Relaxed structures: LiAlO2

One point defect at a time was put into LiAlO2: Li vacancy; Al vacancy; Li-on-Al antisite. The perfect cell has 64 atoms. Its lattice was held, and the atoms relaxed.

A neutral Li vacancy in LiAlO2 (R-3m), 64-atom cell, relaxed in PBEsol:
{"group": "R-3m", "cell": {"a": 11.21, "c": 14.19}, "sites": [["Al", "3b", 0, 0, 0.5], ["Al", "9d", 0, 0.5, 0.5], ["Al", "18g", 0, 0.2505, 0.5], ["Al", "18h", 0.0826, 0.1652, 0.1648], ["Li", "9e", 0, 0.5, 0], ["Li", "18f", 0, 0.2419, 0], ["Li", "18h", 0.0838, 0.1675, 0.6676], ["O", "6c", 0, 0, 0.2384], ["O", "18h", 0.0001, 0.5001, 0.7608], ["O", "18h", 0.0833, 0.1666, 0.4281], ["O", "18h", 0.0851, 0.1702, 0.9033], ["O", "36i", 0.001, 0.2506, 0.2388]]}

A neutral Al vacancy in LiAlO2 (R-3m), 64-atom cell, spin-polarized, relaxed in PBEsol:
{"group": "R-3m", "cell": {"a": 11.21, "c": 14.19}, "sites": [["Al", "9d", 0, 0.5, 0.5], ["Al", "18g", 0, 0.2468, 0.5], ["Al", "18h", 0.0835, 0.167, 0.1669], ["Li", "3a", 0, 0, 0], ["Li", "9e", 0, 0.5, 0], ["Li", "18f", 0, 0.2513, 0], ["Li", "18h", 0.0798, 0.1597, 0.661], ["O", "6c", 0, 0, 0.2392], ["O", "18h", 0.0001, 0.5, 0.7607], ["O", "18h", 0.0833, 0.1666, 0.9052], ["O", "18h", 0.0892, 0.1785, 0.4244], ["O", "36i", 0.0001, 0.2498, 0.7614]]}
